Trigonal Co2Ru2Ni3 from first principles

This crystal was derived from Co2Pd2Ni3 (R3m; itself made from Co by substitution) by replacing Pd by Ru.

How was it computed?
PBEsol: plane-wave DFT (VASP), gave the structure
SevenNet-l3i5: machine-learned potential, relaxed for itself
r2SCAN: meta-GGA DFT (VASP), at the PBEsol geometry

Computing times, on virtual CPUs of a shared AMD EPYC server
Method | k-points | One run
PBEsol (VASP) | 15×15×15 | not given
r2SCAN (VASP) | 15×15×15 | not given
SevenNet-l3i5 | n/a | under 1 s on 1 CPU
PBEsol+DMFT (w2dynamics) | 16×16×16 | 22 min on 16 CPUs
One run is the wall time to compute the 7-atom cell from scratch, at fixed geometry with those k-points, plus any analysis of its bands, orbitals and charges, which differs between methods. DMFT's k-points and times are for primitive cells, which can have fewer atoms, and one run covers its bands and all the iterations of its loop.

The density of states is a broadened average over interpolated bands, and can be 20% or more from the value at the Fermi level itself. The spins were started parallel, and another order may lie lower.

What does the calculation predict?
Property | PBEsol | SevenNet-l3i5 | r2SCAN
Formation energy (eV/atom) | 0.131 | 0.112 | n/a
Spin moment per atom (μB) | 0.62 | n/a | 0.83
Volume per atom (Å³) | 11.46 | 11.99 | n/a
Bulk modulus (GPa) | n/a | 192 | n/a
Density of states at E_F (states/eV per atom) | 1.40 | n/a | 1.22

It has no band gap in PBEsol, and the states at the Fermi level are mainly Ni d, Co d and Ru d. In Quantum ESPRESSO, PBEsol converged to another spin state. Dynamical mean-field theory (PBEsol+DMFT in w2dynamics; U = 7.3 eV and J = 0.88 eV on Co d; U = 8.5 eV and J = 0.93 eV on Ni d; U = 4.7 eV and J = 0.62 eV on Ru d) describes the paramagnet at 600 K. Such results depend on U and J. The paramagnet is a metal whose quasiparticles are damped, so its mass enhancement is rough. It has a mass enhancement of 2.4 and unscreened d moments of up to 1.2 μB.

What is known of its stability?
At 0 K, SevenNet-l3i5 finds no imaginary vibration at the zone centre. In PBEsol it is unstable against its elements.

Where are the atoms?
The crystal is trigonal (R3m). Its primitive cell in POSCAR format:
Co2Ru2Ni3
1.0
2.5555 0 0
-1.2778 -2.2131 0
0 1.4754 -14.1878
Co Ni Ru
2 3 2
Direct
0.146 0.2921 0.4381
0.5715 0.1431 0.7146
0.9968 0.9936 0.9904
0.8589 0.7177 0.5766
0.2836 0.5672 0.8508
0.7127 0.4254 0.138
0.4305 0.8609 0.2914